Relaxed structures: Zr2Ni

In Zr2Ni, one Ni atom in 8 was replaced by Fe or Au. All runs used one cell of 24 atoms, in which the atoms and the lattice relaxed.

Fe substituting for Ni in Zr2Ni (I4/mcm), 1 in 8, relaxed in PBE (VASP):
{"group": "I422", "cell": {"a": 9.143, "c": 10.599}, "sites": [["Fe", "2a", 0, 0, 0], ["Ni", "2b", 0, 0, 0.5], ["Ni", "4c", 0, 0.5, 0], ["Ni", "4d", 0, 0.5, 0.25], ["Ni", "4e", 0, 0, 0.254], ["Zr", "16k", 0.0842, 0.2464, 0.8751], ["Zr", "16k", 0.0864, 0.2508, 0.3757]]}

Au substituting for Ni in Zr2Ni (I4/mcm), 1 in 8, relaxed in PBE (VASP):
{"group": "I422", "cell": {"a": 9.284, "c": 10.489}, "sites": [["Au", "2a", 0, 0, 0], ["Ni", "2b", 0, 0, 0.5], ["Ni", "4c", 0, 0.5, 0], ["Ni", "4d", 0, 0.5, 0.25], ["Ni", "4e", 0, 0, 0.2542], ["Zr", "16k", 0.087, 0.2478, 0.3741], ["Zr", "16k", 0.0894, 0.2585, 0.8727]]}
